Tetragonal HfTaO4 from first principles

This crystal was derived from HfZrO4 (P4/nmm; itself made from ZrO2 by substitution) by replacing Zr by Ta.

The geometry is from r2SCAN (VASP, 520 eV cutoff) under symmetry constraints. Single-point runs followed with HLE17 (VASP). Values from the machine-learned potential SevenNet-0 follow a separate relaxation.

Computing times, on virtual CPUs of a shared Intel Xeon server
Method | k-points | One run
r2SCAN (VASP) | 8×8×3 | 3.6 min on 1 CPU
LAK (VASP) | 8×8×3 | 6.9 min on 1 CPU
HLE17 (VASP) | 8×8×3 | 5.3 min on 1 CPU
HSE06 (VASP) | 5×5×2 | 18 min on 16 CPUs
SevenNet-0 | n/a | under 1 s on 1 CPU
One run is the wall time to compute the 12-atom cell from scratch, at fixed geometry with those k-points, plus any analysis of its bands, orbitals and charges, which differs between methods.

HLE17 is the meta-GGA TPSS with its exchange raised by a quarter and its correlation halved, for band gaps. The density of states is a broadened average over interpolated bands, and can be 20% or more from the value at the Fermi level itself.

Tetragonal, P4/nmm (No. 129, origin choice 1), with a = 3.552 Å, c = 9.945 Å
O 2a (0, 0, 0), 4f (0, 0, 0.247), 2b (0, 0, 1/2)
Ta 2c (0, 1/2, 0.123)
Hf 2c (1/2, 0, 0.374)

Property | Method and value
Formation energy (eV/atom) | r2SCAN gives −3.181
Volume per atom (Å³) | r2SCAN gives 10.46, SevenNet-0 gives 10.67
Density of states within 0.4 eV of E_F (states/eV per atom) | r2SCAN gives 0.66, HLE17 gives 0.73

It has no band gap in r2SCAN, and the states at the Fermi level are mainly Ta d.

At 0 K, SevenNet-0 finds it unstable, with imaginary vibration at the zone centre (down to 151i cm⁻¹).